Crystal record: Ta5AgIn4 (P4/mmm)

This crystal was built from Hf5AgIn4 (P4/mmm) by replacing Hf by Ta.

How was it computed?
r2SCAN: meta-GGA DFT (VASP), gave the structure
HSE06: hybrid DFT (VASP), at the r2SCAN geometry
PBEsol: plane-wave DFT (VASP), relaxed for itself
PET-OMat-S: machine-learned potential, relaxed for itself

Computing times, on virtual CPUs of a shared Intel Xeon server
Method | k-points | One run
r2SCAN (VASP) | 10×10×2 | 2.7 min on 12 CPUs
PBEsol (VASP) | 10×10×2 | 2.7 min on 4 CPUs
r2SCAN+rVV10 (VASP) | 10×10×2 | 26 min on 4 CPUs
HSE06 (VASP) | 10×10×2 | 46 min on 16 CPUs
PET-OMat-S | n/a | under 1 s on 1 CPU
One run is the wall time to compute the 10-atom cell from scratch, at fixed geometry with those k-points, plus any analysis of its bands, orbitals and charges, which differs between methods. HSE06 (VASP) takes its exact exchange from every second k-point along each axis.

HSE06 tends to make a metal's bands too wide and its moments too large, so a GGA is often nearer to measurement. The density of states is a broadened average over interpolated bands, and can be 20% or more from the value at the Fermi level itself.

What does the calculation predict?
Property | r2SCAN | HSE06 | PBEsol | PET-OMat-S
Formation energy (eV/atom) | 0.197 | n/a | 0.211 | 0.255
Volume per atom (Å³) | 18.95 | n/a | 18.53 | 19.28
Density of states at E_F (states/eV per atom) | 0.53 | 0.36 | 0.57 | n/a

It has no band gap in r2SCAN, and the states at the Fermi level are mainly Ta d. It has none in HSE06 either.

What is known of its stability?
At 0 K, PET-OMat-S finds almost no stiffness against one strain. In r2SCAN it is unstable against its elements.

Where are the atoms?
data_Ta5AgIn4
_symmetry_space_group_name_H-M 'P4/mmm'
_symmetry_Int_Tables_number 123
_cell_length_a 2.919
_cell_length_b 2.919
_cell_length_c 22.24
_cell_angle_alpha 90
_cell_angle_beta 90
_cell_angle_gamma 90
loop_
_atom_site_label
_atom_site_fract_x
_atom_site_fract_y
_atom_site_fract_z
Ag1 0.5 0.5 0.5
In1 0.5 0.5 0.1017
In2 0.5 0.5 0.3057
Ta1 0 0 0
Ta2 0 0 0.2036
Ta3 0 0 0.4064